Relaxed structures: BeSe

One point defect at a time was put into strained BeSe: Be vacancy; Se vacancy; Be interstitial. The perfect cell has 36 atoms. Its lattice was held, and the atoms relaxed.

BeSe (P63mc), under -3% of biaxial strain in the (0001) plane, relaxed in PBEsol (VASP):
{"group": "P6_3mc", "cell": {"a": 3.511, "c": 6.036}, "sites": [["Be", "2b", "1/3", "2/3", 0.4967], ["Se", "2b", "1/3", "2/3", 0.1283]]}

A neutral Be vacancy in BeSe (P63mc), under -3% of biaxial strain in the (0001) plane, 36-atom cell, spin-polarized, relaxed in PBEsol (VASP):
{"group": "R3m", "cell": {"a": 10.532, "c": 18.108}, "sites": [["Be", "3a", 0, 0, 0.2799], ["Be", "3a", 0, 0, 0.6125], ["Be", "9b", 0.1067, 0.2134, 0.1126], ["Be", "9b", 0.1096, 0.5548, 0.4466], ["Be", "9b", 0.1104, 0.5552, 0.1122], ["Be", "18c", 0.0002, 0.3292, 0.9461], ["Se", "3a", 0, 0, 0.0622], ["Se", "3a", 0, 0, 0.4022], ["Se", "3a", 0, 0, 0.7344], ["Se", "9b", 0.1078, 0.2155, 0.9005], ["Se", "9b", 0.1109, 0.2218, 0.2354], ["Se", "9b", 0.1109, 0.5555, 0.2348], ["Se", "18c", 0.0008, 0.3323, 0.0684]]}

A neutral Se vacancy in BeSe (P63mc), under -3% of biaxial strain in the (0001) plane, 36-atom cell, relaxed in PBEsol (VASP):
{"group": "R3m", "cell": {"a": 10.532, "c": 18.108}, "sites": [["Be", "3a", 0, 0, 0.2807], ["Be", "3a", 0, 0, 0.6117], ["Be", "3a", 0, 0, 0.9526], ["Be", "9b", 0.0954, 0.1908, 0.1078], ["Be", "9b", 0.1105, 0.5552, 0.1122], ["Be", "9b", 0.1106, 0.2212, 0.7794], ["Be", "18c", 0.0004, 0.3346, 0.9454], ["Se", "3a", 0, 0, 0.4025], ["Se", "3a", 0, 0, 0.7349], ["Se", "9b", 0.1093, 0.2187, 0.2328], ["Se", "9b", 0.1097, 0.2194, 0.9044], ["Se", "9b", 0.1109, 0.5555, 0.2347], ["Se", "18c", 0.0061, 0.3393, 0.7355]]}

A neutral Be interstitial in BeSe (P63mc), under -3% of biaxial strain in the (0001) plane, 36-atom cell, relaxed in PBEsol (VASP):
{"group": "R3m", "cell": {"a": 10.532, "c": 18.108}, "sites": [["Be", "3a", 0, 0, 0.9265], ["Be", "9b", 0.0833, 0.1666, 0.8383], ["Be", "9b", 0.1074, 0.2149, 0.163], ["Be", "9b", 0.1106, 0.5553, 0.1656], ["Be", "9b", 0.2094, 0.1047, 0.3374], ["Be", "9b", 0.2198, 0.4397, 0.674], ["Be", "9b", 0.222, 0.444, 0.3282], ["Se", "9b", 0.1048, 0.5524, 0.627], ["Se", "9b", 0.1083, 0.5542, 0.2871], ["Se", "9b", 0.1105, 0.2209, 0.2871], ["Se", "9b", 0.2166, 0.4331, 0.7932], ["Se", "9b", 0.2178, 0.4356, 0.448], ["Se", "9b", 0.222, 0.444, 0.1243]]}
